Relaxed structures: HoCsSe2

Superlattices of HoCsSe2 and HoCsS2 were built with (11-20) interfaces. Each has n planes of Se and then n of S, and n was varied. Each stands free: its atoms and lattice relaxed, so the two kinds of layer share one in-plane lattice. The two pure crystals are given unstrained, in the same structure.

HoCsSe2 (R-3m), spin-polarized, relaxed in r2SCAN (VASP):
{"group": "R-3m", "cell": {"a": 4.227, "c": 25.228}, "sites": [["Cs", "3a", 0, 0, 0], ["Ho", "3b", 0, 0, 0.5], ["Se", "6c", 0, 0, 0.2285]]}

HoCsS2 (R-3m), spin-polarized, not the ground state, relaxed in PBEsol (our DFT code):
{"group": "R-3m", "cell": {"a": 4.032, "c": 23.679}, "sites": [["Cs", "3a", 0, 0, 0], ["Ho", "3b", 0, 0, 0.5], ["S", "6c", 0, 0, 0.2272]]}
